Tetragonal SrCaSnPbO6 from first principles

SrCaSnPbO6 was derived from SrCaSn2O6 (I-42m; itself made from SrTiO3 by substitution) by replacing 50% of the Sn by Pb in an ordered pattern.

PBEsol: plane-wave DFT (VASP), gave the structure
HSE06@PBE: hybrid DFT (GPAW), at the PBEsol geometry
SevenNet-l3i5: machine-learned potential, relaxed for itself
SCAN: meta-GGA DFT (VASP), at the PBEsol geometry

Computing times, on virtual CPUs of a shared server
Method | k-points | One run
PBEsol (VASP) | 6×6×6 | not given
SCAN (VASP) | 6×6×6 | not given
HSE06@PBE (GPAW) | 3×3×3 | 2.1 min on 4 CPUs
SevenNet-l3i5 | n/a | under 1 s on 1 CPU
One run is the wall time to compute the 10-atom cell from scratch, at fixed geometry with those k-points, plus any analysis of its bands, orbitals and charges, which differs between methods.

A machine-learned potential finds that this structure, once disturbed, distorts and gains at least 55 meV per atom. The HSE06@PBE k-mesh misses a band edge, which was reached by a step of 0.08 eV along the PBEsol bands. Spin-orbit coupling is left out of the properties listed below, though the crystal holds Pb.

Tetragonal, I-4 (No. 82), with a = 5.698 Å, c = 8.391 Å
O 8g (0.332, 0.320, 0.263), 4f (1/2, 0, 0.006)
Ca 2a (0, 0, 0)
Sr 2b (0, 0, 1/2)
Pb 2c (0, 1/2, 1/4)
Sn 2d (1/2, 0, 1/4)

Sr has 8 O at 2.61 to 2.85 Å; Ca has 8 O at 2.44 to 2.85 Å; Sn has 6 O at 2.05 to 2.06 Å.

At 0 K, SevenNet-l3i5 finds it unstable, with imaginary vibration at the zone centre (down to 160i cm⁻¹).

Property | Method and value
Band gap (eV) | PBEsol gives 0.93, HSE06@PBE gives 2.12, SCAN gives 1.27
Formation energy (eV/atom) | PBEsol gives −2.041, SevenNet-l3i5 gives −1.921
Volume per atom (Å³) | PBEsol gives 13.62, SevenNet-l3i5 gives 14.15
Harmonic-mean electron mass (m_e) | PBEsol gives 0.247

In PBEsol the gap is indirect; the valence edge is mainly O p; the conduction edge is mainly O p and Pb s.